Relaxed structures: MgO

Films of MgO with (10-10) faces were cut to different thicknesses. Each has the bulk's composition, and bare surfaces. The in-plane lattice was held at the bulk's, and all atoms relaxed.

The (10-10) surface of MgO (P63mc), 5.7 Å film, relaxed in r2SCAN (VASP):
8
Lattice="3.2877 0 0 0 5.0108 0 0 0 16.8118" pbc="T T F"
O 1.644 3.103 6.579
Mg 1.644 4.973 6.753
Mg 0 2.553 7.367
O 0 0.592 7.474
O 0 3.097 9.337
Mg 0 0.048 9.445
Mg 1.644 2.468 10.059
O 1.644 0.597 10.233

The (10-10) surface of MgO (P63mc), 8.6 Å film, relaxed in r2SCAN (VASP):
12
Lattice="3.2877 0 0 0 5.0108 0 0 0 19.6706" pbc="T T F"
O 1.644 3.094 6.585
Mg 1.644 4.968 6.727
Mg 0 2.558 7.413
O 0 0.581 7.479
Mg 0 0.046 9.407
O 0 3.08 9.359
O 1.644 0.574 10.312
Mg 1.644 2.551 10.264
O 1.644 3.087 12.191
Mg 1.644 0.053 12.258
Mg 0 2.462 12.943
O 0 0.588 13.086

The (10-10) surface of MgO (P63mc), 11.4 Å film, relaxed in r2SCAN (VASP):
16
Lattice="3.2877 0 0 0 5.0108 0 0 0 22.5294" pbc="T T F"
O 1.644 3.091 6.597
Mg 1.644 4.965 6.731
Mg 0 2.557 7.429
O 0 0.578 7.486
Mg 0 0.04 9.406
O 0 3.076 9.371
O 1.644 0.57 10.323
Mg 1.644 2.555 10.299
Mg 1.644 0.05 12.23
O 1.644 3.075 12.206
Mg 0 2.545 13.124
O 0 0.57 13.159
O 0 3.084 15.044
Mg 0 0.051 15.101
Mg 1.644 2.46 15.798
O 1.644 0.585 15.932

The (10-10) surface of MgO (P63mc), 14.3 Å film, relaxed in r2SCAN (VASP):
20
Lattice="3.2877 0 0 0 5.0108 0 0 0 25.3883" pbc="T T F"
O 1.644 3.089 6.596
Mg 1.644 4.964 6.729
Mg 0 2.555 7.43
O 0 0.576 7.485
Mg 0 0.038 9.405
O 0 3.073 9.374
O 1.644 0.568 10.327
Mg 1.644 2.555 10.309
Mg 1.644 0.046 12.228
O 1.644 3.073 12.215
O 0 0.567 13.173
Mg 0 2.551 13.16
Mg 0 0.049 15.079
O 0 3.073 15.062
O 1.644 0.568 16.015
Mg 1.644 2.544 15.983
O 1.644 3.081 17.903
Mg 1.644 0.05 17.958
Mg 0 2.458 18.659
O 0 0.584 18.793
